Relaxed structures: NiSi

A uniaxial stress strained NiSi along [001]. Positive strain is tensile. The atoms and the rest of the lattice relaxed, so that the only stress is the imposed one.

NiSi (P213), relaxed in vdW-DF2 (VASP):
{"group": "P2_13", "cell": {"a": 4.63}, "sites": [["Ni", "4a", 0.1023, 0.1023, 0.1023], ["Si", "4a", 0.0948, 0.5948, 0.9052]]}

NiSi (P213), -2.4% uniaxial strain along [001], relaxed in r2SCAN (our DFT code):
{"group": "P2_12_12_1", "cell": {"a": 4.358, "b": 4.492, "c": 4.535}, "sites": [["Ni", "4a", 0.1422, 0.8401, 0.3541], ["Si", "4a", 0.1488, 0.6602, 0.8508]]}

NiSi (P213), -2.4% uniaxial strain along [001], relaxed in PBEsol (our DFT code):
{"group": "P2_12_12_1", "cell": {"a": 4.361, "b": 4.493, "c": 4.54}, "sites": [["Ni", "4a", 0.1422, 0.8397, 0.3539], ["Si", "4a", 0.149, 0.6608, 0.8502]]}

NiSi (P213), -2.4% uniaxial strain along [001], relaxed in HSE06 (our DFT code):
{"group": "P2_12_12_1", "cell": {"a": 4.356, "b": 4.493, "c": 4.549}, "sites": [["Ni", "4a", 0.1353, 0.835, 0.3559], ["Si", "4a", 0.1466, 0.6631, 0.852]]}

NiSi (P213), -1.2% uniaxial strain along [001], relaxed in r2SCAN (our DFT code):
{"group": "P2_12_12_1", "cell": {"a": 4.411, "b": 4.481, "c": 4.496}, "sites": [["Ni", "4a", 0.1462, 0.8466, 0.3531], ["Si", "4a", 0.1516, 0.6562, 0.8489]]}

NiSi (P213), -1.2% uniaxial strain along [001], relaxed in HSE06 (our DFT code):
{"group": "P2_12_12_1", "cell": {"a": 4.41, "b": 4.49, "c": 4.496}, "sites": [["Ni", "4a", 0.143, 0.8453, 0.357], ["Si", "4a", 0.1516, 0.6576, 0.8501]]}

NiSi (P213), +1.2% uniaxial strain along [001], relaxed in r2SCAN (our DFT code):
{"group": "P2_12_12_1", "cell": {"a": 4.432, "b": 4.452, "c": 4.518}, "sites": [["Ni", "4a", 0.1451, 0.8476, 0.3512], ["Si", "4a", 0.1506, 0.6559, 0.8474]]}

NiSi (P213), +1.2% uniaxial strain along [001], relaxed in HSE06 (our DFT code):
{"group": "P2_12_12_1", "cell": {"a": 4.432, "b": 4.443, "c": 4.517}, "sites": [["Ni", "4a", 0.1405, 0.848, 0.352], ["Si", "4a", 0.1497, 0.6568, 0.8472]]}

NiSi (P213), +2.4% uniaxial strain along [001], relaxed in r2SCAN (our DFT code):
{"group": "P2_12_12_1", "cell": {"a": 4.389, "b": 4.447, "c": 4.572}, "sites": [["Ni", "4a", 0.141, 0.8418, 0.3521], ["Si", "4a", 0.1478, 0.6599, 0.849]]}

NiSi (P213), +2.4% uniaxial strain along [001], relaxed in AM05 (VASP):
{"group": "P2_12_12_1", "cell": {"a": 4.393, "b": 4.435, "c": 4.566}, "sites": [["Ni", "4a", 0.1418, 0.8423, 0.3521], ["Si", "4a", 0.1483, 0.6598, 0.8485]]}

NiSi (P213), +2.4% uniaxial strain along [001], relaxed in vdW-DF2 (VASP):
{"group": "P2_12_12_1", "cell": {"a": 4.551, "b": 4.62, "c": 4.742}, "sites": [["Ni", "4a", 0.1055, 0.1069, 0.0951], ["Si", "4a", 0.0966, 0.5993, 0.9102]]}

NiSi (P213), +2.4% uniaxial strain along [001], relaxed in HSE06 (our DFT code):
{"group": "P2_12_12_1", "cell": {"a": 4.344, "b": 4.486, "c": 4.57}, "sites": [["Ni", "4a", 0.1334, 0.8332, 0.3557], ["Si", "4a", 0.1454, 0.6647, 0.8523]]}

NiSi (P213), +2.4% uniaxial strain along [001], other dimensions held, relaxed in r2SCAN (our DFT code):
{"group": "P2_12_12_1", "cell": {"a": 4.465, "b": 4.465, "c": 4.572}, "sites": [["Ni", "4a", 0.1436, 0.8482, 0.3506], ["Si", "4a", 0.1499, 0.6561, 0.8465]]}

NiSi (P213), +2.4% uniaxial strain along [001], other dimensions held, relaxed in HSE06 (our DFT code):
{"group": "P2_12_12_1", "cell": {"a": 4.463, "b": 4.463, "c": 4.57}, "sites": [["Ni", "4a", 0.138, 0.8488, 0.3517], ["Si", "4a", 0.1489, 0.6572, 0.8463]]}
